Relaxed structures: Si2SnGeO8

In Si2SnGeO8, every Si atom was replaced by Ti, Zr, Nb or W. Each began in the structure of Si2SnGeO8, and the atoms and the lattice relaxed within its symmetry.

Ti2SnGeO8 (Cmm2), held on the lattice of Si2SnGeO8, relaxed in PBEsol (VASP):
{"group": "Cmm2", "cell": {"a": 6.139, "b": 6.275, "c": 5.774}, "sites": [["Ge", "2a", 0, 0, 0.0024], ["O", "4d", 0.2008, 0.5, 0.4891], ["O", "4d", 0.2099, 0.5, 0.0138], ["O", "4e", 0, 0.1871, 0.7556], ["O", "4e", 0, 0.1976, 0.2431], ["Sn", "2b", 0, 0.5, 0.7546], ["Ti", "2a", 0, 0, 0.4909], ["Ti", "2b", 0, 0.5, 0.2489]]}
